Relaxed structures: Pb6SnS3Se4

One point defect at a time was put into Pb6SnS3Se4: Se-on-S antisite (next to 4 Pb and 2 Sn); S-on-Se antisite (site 1 of 4). The perfect cell has 28 atoms. Its lattice was held, and the atoms relaxed.

Pb6SnS3Se4 (P1), relaxed in PBEsol:
28
Lattice="0 -8.4768 0 9.2416 -2.1192 0.0029 -3.8882 4.2384 9.6231" pbc="T T T"
Se 6.337 -6.374 0.579
Se 6.337 -2.136 0.579
Pb 3.405 -6.344 1.473
Pb 3.405 -2.105 1.473
Se 0.482 -6.373 2.081
Se 0.482 -2.134 2.081
Pb 6.726 -8.468 2.708
Pb 6.726 -4.229 2.708
S 3.908 -4.25 3.508
S 3.908 -0.012 3.508
Pb 1.005 -4.226 4.19
Pb 1.005 0.012 4.19
Se -1.941 -4.251 4.804
Se -1.941 -0.012 4.804
Pb 4.309 -6.341 5.527
Pb 4.309 -2.103 5.527
S 1.474 -6.379 6.251
S 1.474 -2.14 6.251
Pb -1.501 -2.111 6.885
Pb -1.501 2.127 6.885
S 4.886 -4.251 7.544
S 4.886 -0.012 7.544
Sn 1.947 -4.214 8.137
Sn 1.947 0.025 8.137
Se -0.849 -4.248 8.974
Se -0.849 -0.01 8.974
Pb 5.342 -6.343 9.533
Pb 5.342 -2.104 9.533

A neutral Se-on-S antisite (next to 4 Pb and 2 Sn) in Pb6SnS3Se4 (P1), 28-atom cell, relaxed in PBEsol:
28
Lattice="0 -8.4768 0 9.2416 -2.1192 0.0029 -3.8882 4.2384 9.6231" pbc="T T T"
Se 6.343 -6.372 0.622
Se 6.337 -2.132 0.589
Pb 3.4 -6.346 1.479
Pb 3.413 -2.104 1.46
Se 0.474 -2.129 2.03
Se 0.479 -6.373 2.077
Pb 6.731 -8.48 2.724
Pb 6.73 -4.217 2.716
S 3.916 -4.246 3.502
S 3.908 -0.016 3.504
Pb 1.01 -4.195 4.15
Pb 0.999 -0.025 4.149
Se -1.913 -4.25 4.805
Se -1.938 -0.009 4.817
Pb 4.361 -6.338 5.504
Pb 4.305 -2.106 5.522
Se 1.456 -6.371 6.243
S 1.477 -2.138 6.259
Pb -1.495 -2.11 6.89
Pb -1.549 2.127 6.905
S 4.882 -4.248 7.532
S 4.836 -0.015 7.549
Sn 1.958 -4.174 8.172
Sn 1.965 -0.03 8.183
Se -0.849 -4.242 8.976
Se -0.86 -0.014 8.98
Pb 5.334 -6.335 9.522
Pb 5.349 -2.117 9.527

A neutral S-on-Se antisite (site 1 of 4) in Pb6SnS3Se4 (P1), 28-atom cell, relaxed in PBEsol:
28
Lattice="0 -8.4768 0 9.2416 -2.1192 0.0029 -3.8882 4.2384 9.6231" pbc="T T T"
S 6.339 -6.4 0.574
Se 6.338 -2.139 0.592
Pb 3.449 -6.34 1.448
Pb 3.401 -2.107 1.47
Se 0.517 -6.373 2.079
Se 0.481 -2.144 2.091
Pb 6.728 -8.429 2.664
Pb 6.722 -4.262 2.676
S 3.91 -4.255 3.506
S 3.92 -0.011 3.502
Pb 1.011 -4.23 4.201
Pb 1.007 0.024 4.193
Se -1.939 -4.256 4.804
Se 7.293 -2.137 4.762
Pb 4.3 -6.341 5.536
Pb 4.318 -2.096 5.515
S 1.48 -6.402 6.281
S 1.478 -2.137 6.266
Pb -1.508 -2.1 6.872
Pb -1.497 2.119 6.875
S 4.88 -0.018 7.547
S 4.885 -4.249 7.55
Sn 1.961 -4.149 8.195
Sn 1.94 0.01 8.161
Se -0.853 -4.249 8.966
Se -0.879 -0.013 8.975
Pb 5.347 -6.339 9.537
Pb 5.272 -2.101 9.55
